Relaxed structures: Ca3MnN3

In Ca3MnN3, every Mn atom was replaced by Al, Ti or Ni. Each began in the structure of Ca3MnN3, and the atoms and the lattice relaxed within its symmetry.

Ca3MnN3 (Cmcm), spin-polarized, not the ground state, relaxed in PBEsol (VASP):
{"group": "Cmcm", "cell": {"a": 8.28, "b": 10.112, "c": 4.975}, "sites": [["Ca", "4c", 0, 0.1077, 0.75], ["Ca", "8g", 0.2116, 0.383, 0.75], ["Mn", "4c", 0, 0.301, 0.25], ["N", "4c", 0, 0.1261, 0.25], ["N", "8g", 0.1929, 0.3739, 0.25]]}

Ca3TiN3 (Cmcm), relaxed in PBEsol (VASP):
{"group": "Cmcm", "cell": {"a": 8.78, "b": 10.418, "c": 4.95}, "sites": [["Ca", "4c", 0, 0.1038, 0.75], ["Ca", "8g", 0.2267, 0.3855, 0.75], ["N", "4c", 0, 0.1279, 0.25], ["N", "8g", 0.2004, 0.3784, 0.25], ["Ti", "4c", 0, 0.3099, 0.25]]}

Ca3AlN3 (Cmcm), held on the lattice of Ca3MnN3, relaxed in PBEsol (VASP):
{"group": "Cmcm", "cell": {"a": 8.278, "b": 10.113, "c": 4.974}, "sites": [["Al", "4c", 0, 0.306, 0.25], ["Ca", "4c", 0, 0.1032, 0.75], ["Ca", "8g", 0.2245, 0.383, 0.75], ["N", "4c", 0, 0.1222, 0.25], ["N", "8g", 0.2034, 0.374, 0.25]]}
